Relaxed structures: ZrSi

The outermost plane of Zr on both faces of a (010) film of ZrSi was replaced by Pd, Hf or Pt. The film has 20 atoms in its cell. They relaxed, at the in-plane lattice that an earlier step gave it.

A (010) film of ZrSi, about 10 Å thick, relaxed in PBE (GPAW):
20
Lattice="5.322 0 0 0 7.0182 0 0 0 20.6081" pbc="T T F"
Si 3.217 0.27 6.447
Si 4.766 3.779 6.447
Zr 0.601 1.238 6.658
Zr 2.06 4.747 6.658
Zr 3.307 2.273 8.37
Si 0.736 3.222 8.414
Zr 4.676 5.783 8.37
Si 1.925 6.731 8.414
Si 3.394 0.31 10.304
Zr 0.669 1.254 10.304
Si 4.589 3.819 10.304
Zr 1.992 4.763 10.304
Zr 3.307 2.273 12.238
Si 0.736 3.222 12.194
Zr 4.676 5.783 12.238
Si 1.925 6.731 12.194
Zr 0.601 1.238 13.95
Zr 2.06 4.747 13.95
Si 3.217 0.27 14.161
Si 4.766 3.779 14.161

A (010) film of ZrSi, about 10 Å thick, with Pd for the outermost Zr, relaxed in PBE (GPAW):
20
Lattice="5.322 0 0 0 7.0182 0 0 0 20.714" pbc="T T F"
Si 3.387 0.256 6.527
Si 4.596 3.765 6.527
Pd 0.407 1.23 7.154
Pd 2.254 4.739 7.154
Zr 3.292 2.252 8.434
Si 0.708 3.276 8.393
Zr 4.691 5.761 8.434
Si 1.953 6.785 8.393
Si 3.386 0.268 10.357
Zr 0.658 1.277 10.357
Si 4.597 3.777 10.357
Zr 2.003 4.786 10.357
Zr 3.292 2.252 12.28
Si 0.708 3.276 12.321
Zr 4.691 5.761 12.28
Si 1.953 6.785 12.321
Pd 0.407 1.23 13.56
Pd 2.254 4.739 13.56
Si 3.387 0.256 14.187
Si 4.596 3.765 14.187

A (010) film of ZrSi, about 10 Å thick, with Hf for the outermost Zr, relaxed in PBE (GPAW):
20
Lattice="5.322 0 0 0 7.0182 0 0 0 20.714" pbc="T T F"
Si 3.196 0.261 6.482
Si 4.787 3.77 6.482
Hf 0.594 1.235 6.759
Hf 2.067 4.744 6.759
Zr 3.306 2.275 8.415
Zr 4.677 5.784 8.415
Si 0.729 3.228 8.48
Si 1.932 6.737 8.48
Si 3.402 0.316 10.357
Zr 0.673 1.257 10.357
Si 4.581 3.825 10.357
Zr 1.988 4.766 10.357
Si 0.729 3.228 12.234
Si 1.932 6.737 12.234
Zr 3.306 2.275 12.299
Zr 4.677 5.784 12.299
Hf 0.594 1.235 13.955
Hf 2.067 4.744 13.955
Si 3.196 0.261 14.232
Si 4.787 3.77 14.232

A (010) film of ZrSi, about 10 Å thick, with Pt for the outermost Zr, relaxed in PBE (GPAW):
20
Lattice="5.322 0 0 0 7.0182 0 0 0 20.714" pbc="T T F"
Si 3.391 0.216 6.471
Si 4.592 3.725 6.471
Pt 0.274 1.234 7.231
Pt 2.387 4.743 7.231
Zr 3.26 2.241 8.449
Si 0.726 3.318 8.356
Zr 4.723 5.75 8.449
Si 1.935 6.827 8.356
Si 3.38 0.257 10.357
Zr 0.67 1.296 10.357
Si 4.603 3.766 10.357
Zr 1.991 4.806 10.357
Zr 3.26 2.241 12.265
Zr 4.723 5.75 12.265
Si 0.726 3.318 12.358
Si 1.935 6.827 12.358
Pt 0.274 1.234 13.483
Pt 2.387 4.743 13.483
Si 3.391 0.216 14.243
Si 4.592 3.725 14.243
